Relaxed structures: NbW2MoS8

In NbW2MoS8, one W atom in 6 (site 1 of 2) was replaced by In or Bi. All runs used one cell of 36 atoms, in which the atoms and the lattice relaxed.

In substituting for W (site 1 of 2) in NbW2MoS8 (P3m1), 1 in 6, relaxed in PBE+D3(BJ) (VASP):
{"group": "P31m", "cell": {"a": 5.592, "c": 23.952}, "sites": [["In", "1a", 0, 0, 0.8744], ["Mo", "1a", 0, 0, 0.3753], ["Mo", "2b", "1/3", "2/3", 0.3753], ["Nb", "3c", 0, 0.6668, 0.6248], ["S", "1a", 0, 0, 0.0607], ["S", "1a", 0, 0, 0.1901], ["S", "1a", 0, 0, 0.5583], ["S", "1a", 0, 0, 0.6915], ["S", "2b", "1/3", "2/3", 0.0611], ["S", "2b", "1/3", "2/3", 0.1902], ["S", "2b", "1/3", "2/3", 0.5583], ["S", "2b", "1/3", "2/3", 0.6909], ["S", "3c", 0, 0.6333, 0.8071], ["S", "3c", 0, 0.6334, 0.9417], ["S", "3c", 0, 0.6667, 0.4395], ["S", "3c", 0, 0.6667, 0.3112], ["W", "2b", "1/3", "2/3", 0.8742], ["W", "3c", 0, 0.6667, 0.1256]]}

Bi substituting for W (site 1 of 2) in NbW2MoS8 (P3m1), 1 in 6, relaxed in PBE+D3(BJ) (VASP):
{"group": "P31m", "cell": {"a": 5.637, "c": 23.921}, "sites": [["Bi", "1a", 0, 0, 0.8737], ["Mo", "1a", 0, 0, 0.3753], ["Mo", "2b", "1/3", "2/3", 0.3753], ["Nb", "3c", 0, 0.667, 0.6248], ["S", "1a", 0, 0, 0.061], ["S", "1a", 0, 0, 0.19], ["S", "1a", 0, 0, 0.5587], ["S", "1a", 0, 0, 0.6914], ["S", "2b", "1/3", "2/3", 0.0616], ["S", "2b", "1/3", "2/3", 0.1901], ["S", "2b", "1/3", "2/3", 0.5586], ["S", "2b", "1/3", "2/3", 0.6906], ["S", "3c", 0, 0.6163, 0.8063], ["S", "3c", 0, 0.6186, 0.9423], ["S", "3c", 0, 0.6666, 0.4393], ["S", "3c", 0, 0.6667, 0.3114], ["W", "2b", "1/3", "2/3", 0.8743], ["W", "3c", 0, 0.6668, 0.1257]]}
